Relaxed structures: Fe2PtPdNi4

In Fe2PtPdNi4, every Pd atom was replaced by Mn, Co or Ag. Each began in the structure of Fe2PtPdNi4, and the atoms and the lattice relaxed within its symmetry.

Fe2PtCoNi4 (P4/mmm), spin-polarized, relaxed in LDA:
{"group": "P4/mmm", "cell": {"a": 3.512, "c": 7.081}, "sites": [["Co", "1c", 0.5, 0.5, 0], ["Fe", "1a", 0, 0, 0], ["Fe", "1b", 0, 0, 0.5], ["Ni", "4i", 0, 0.5, 0.2392], ["Pt", "1d", 0.5, 0.5, 0.5]]}

Fe2PtCoNi4 (P4/mmm), spin-polarized, relaxed in r2SCAN:
{"group": "P4/mmm", "cell": {"a": 3.578, "c": 7.249}, "sites": [["Co", "1c", 0.5, 0.5, 0], ["Fe", "1a", 0, 0, 0], ["Fe", "1b", 0, 0, 0.5], ["Ni", "4i", 0, 0.5, 0.2419], ["Pt", "1d", 0.5, 0.5, 0.5]]}

Fe2PtAgNi4 (P4/mmm), spin-polarized, relaxed in LDA:
{"group": "P4/mmm", "cell": {"a": 3.636, "c": 7.065}, "sites": [["Ag", "1c", 0.5, 0.5, 0], ["Fe", "1a", 0, 0, 0], ["Fe", "1b", 0, 0, 0.5], ["Ni", "4i", 0, 0.5, 0.2519], ["Pt", "1d", 0.5, 0.5, 0.5]]}

Fe2PtAgNi4 (P4/mmm), spin-polarized, relaxed in r2SCAN:
{"group": "P4/mmm", "cell": {"a": 3.721, "c": 7.163}, "sites": [["Ag", "1c", 0.5, 0.5, 0], ["Fe", "1a", 0, 0, 0], ["Fe", "1b", 0, 0, 0.5], ["Ni", "4i", 0, 0.5, 0.2526], ["Pt", "1d", 0.5, 0.5, 0.5]]}
